Relaxed structures: In2GaAl2P5

Films of In2GaAl2P5 with (11-20) faces were cut to different thicknesses. Each has the bulk's composition, and bare surfaces. Indices refer to the conventional cell of the ordered crystal (R3m). The in-plane lattice was held at the bulk's, and all atoms relaxed.

The (11-20) surface of In2GaAl2P5 (R3m), 4.0 Å film, relaxed in r2SCAN:
20
Lattice="16.4832 0.0025 0 -0.9661 6.8403 0 0 0 14.9887" pbc="T T F"
P 15.256 1.171 6.166
P 8.453 2.446 6.16
P 1.901 4.024 6.399
P 11.574 5.323 6.393
P 4.74 6.637 6.443
Al 13.252 0.56 7.179
Ga 6.437 1.885 7.154
In -0.357 3.274 7.211
In 9.313 4.56 7.194
Al 2.655 6.043 7.274
Al 3.138 2.623 7.715
In 9.796 1.14 7.795
Al 12.769 3.98 7.81
Ga 5.954 5.305 7.835
In -0.84 6.694 7.778
P 5.223 3.217 8.546
P 2.384 0.604 8.589
P 12.057 1.903 8.596
P 14.773 4.591 8.823
P 7.97 5.866 8.828

The (11-20) surface of In2GaAl2P5 (R3m), 4.0 Å film, relaxed in PBEsol:
20
Lattice="16.42 0 0 -0.9635 6.8214 0 0 0 14.9887" pbc="T T F"
P 15.197 1.169 6.158
P 8.421 2.442 6.156
P 1.887 4.011 6.37
P 11.525 5.308 6.363
P 4.715 6.627 6.419
Al 13.206 0.548 7.204
Ga 6.411 1.884 7.171
In -0.352 3.262 7.225
In 9.284 4.543 7.208
Al 2.643 6.018 7.291
Al 3.125 2.607 7.698
In 9.766 1.132 7.78
Al 12.724 3.959 7.785
Ga 5.93 5.294 7.818
In -0.834 6.673 7.764
P 2.369 0.6 8.619
P 12.006 1.898 8.626
P 5.197 3.216 8.57
P 14.715 4.58 8.83
P 7.939 5.853 8.833

The (11-20) surface of In2GaAl2P5 (R3m), 6.0 Å film, relaxed in r2SCAN:
30
Lattice="16.4832 0.0025 0 -0.9661 6.8403 0 0 0 16.9774" pbc="T T F"
P 15.408 0.978 6.176
P 8.576 2.298 6.173
P 2.117 3.829 6.388
P 11.722 5.177 6.383
P 4.834 6.527 6.392
In -0.316 3.293 6.737
In 9.293 4.631 6.735
Al 13.242 0.542 6.889
Ga 6.41 1.881 6.889
Al 2.636 6.03 6.931
In 16.323 0.18 8.489
P 2.409 0.531 8.489
In 9.504 1.513 8.489
P 12.081 1.876 8.489
Al 2.865 2.923 8.489
P 5.247 3.207 8.489
Al 12.458 4.287 8.489
P 14.819 4.549 8.489
Ga 5.608 5.605 8.489
P 7.96 5.892 8.489
Al 2.636 6.03 10.046
Al 13.242 0.542 10.089
Ga 6.41 1.881 10.089
In -0.316 3.293 10.24
In 9.293 4.631 10.242
P 2.117 3.829 10.589
P 11.722 5.177 10.594
P 4.834 6.527 10.586
P 15.408 0.978 10.802
P 8.576 2.298 10.804

The (11-20) surface of In2GaAl2P5 (R3m), 6.0 Å film, relaxed in PBEsol:
30
Lattice="16.42 0 0 -0.9635 6.8214 0 0 0 16.9774" pbc="T T F"
P 15.358 0.963 6.172
P 8.552 2.283 6.171
P 2.116 3.808 6.373
P 11.684 5.156 6.368
P 4.825 6.502 6.382
In -0.31 3.275 6.758
In 9.263 4.611 6.757
Al 13.193 0.539 6.912
Ga 6.388 1.875 6.904
Al 2.626 6.009 6.951
In 16.246 0.184 8.489
P 2.384 0.542 8.489
In 9.455 1.517 8.489
P 12.019 1.887 8.489
Al 2.838 2.93 8.489
P 5.219 3.206 8.489
Al 12.392 4.294 8.489
P 14.756 4.537 8.489
Ga 5.568 5.599 8.489
P 7.921 5.879 8.489
Al 2.626 6.009 10.026
Al 13.193 0.539 10.065
Ga 6.388 1.875 10.074
In -0.31 3.275 10.22
In 9.263 4.611 10.22
P 2.116 3.808 10.605
P 11.684 5.156 10.609
P 4.825 6.502 10.595
P 15.358 0.963 10.805
P 8.552 2.283 10.807

The (11-20) surface of In2GaAl2P5 (R3m), 8.0 Å film, relaxed in r2SCAN:
40
Lattice="16.4832 0.0025 0 -0.9661 6.8403 0 0 0 18.9662" pbc="T T F"
P 15.412 0.981 6.099
P 8.535 2.313 6.095
P 2.102 3.835 6.4
P 11.727 5.17 6.402
P 4.865 6.514 6.44
In -0.306 3.242 6.842
In 9.32 4.574 6.834
Al 13.304 0.507 6.968
Ga 6.435 1.861 6.986
Al 2.696 5.986 7.065
In 16.416 0.111 8.289
In 9.581 1.443 8.27
Al 2.893 2.864 8.399
Al 12.502 4.217 8.415
Ga 5.694 5.54 8.435
P 12.119 1.828 8.51
P 5.259 3.169 8.532
P 14.848 4.516 8.541
P 2.464 0.491 8.55
P 8.03 5.849 8.553
P 15.331 1.096 10.425
P 8.513 2.429 10.413
P 1.981 3.911 10.416
P 4.776 6.59 10.434
Ga 6.177 2.12 10.531
P 11.636 5.248 10.456
Al 12.985 0.797 10.551
Al 2.41 6.284 10.567
In 15.933 3.531 10.677
In 9.097 4.863 10.696
Al 3.179 2.566 11.902
Al 12.821 3.927 11.998
Ga 5.952 5.281 11.98
In 9.803 1.154 12.132
In -0.789 6.662 12.124
P 5.348 3.094 12.526
P 2.585 0.415 12.566
P 12.21 1.75 12.564
P 14.929 4.401 12.867
P 8.051 5.733 12.871

The (11-20) surface of In2GaAl2P5 (R3m), 8.0 Å film, relaxed in PBEsol:
40
Lattice="16.42 0 0 -0.9635 6.8214 0 0 0 18.9662" pbc="T T F"
P 15.362 0.969 6.098
P 8.507 2.302 6.095
P 2.095 3.818 6.383
P 11.688 5.15 6.384
P 4.855 6.49 6.432
In -0.299 3.222 6.874
In 9.293 4.551 6.864
Al 13.263 0.498 7.006
Ga 6.414 1.852 7.01
Al 2.693 5.959 7.101
In 16.349 0.109 8.29
In 9.539 1.44 8.27
Al 2.87 2.866 8.397
Al 12.44 4.216 8.414
Ga 5.665 5.528 8.437
P 12.062 1.833 8.523
P 5.233 3.166 8.543
P 2.445 0.499 8.564
P 14.786 4.502 8.553
P 7.997 5.833 8.564
P 15.268 1.092 10.413
P 8.479 2.423 10.402
P 1.963 3.91 10.402
P 11.58 5.244 10.443
P 4.751 6.577 10.423
Ga 6.146 2.118 10.529
Al 12.922 0.805 10.553
Al 2.388 6.276 10.569
In 15.868 3.52 10.676
In 9.057 4.85 10.696
Al 3.174 2.548 11.865
Al 12.781 3.909 11.96
Ga 5.933 5.263 11.956
In 9.775 1.14 12.102
In -0.781 6.633 12.092
P 5.337 3.079 12.534
P 2.577 0.408 12.584
P 12.17 1.739 12.582
P 14.881 4.38 12.868
P 8.025 5.713 12.871
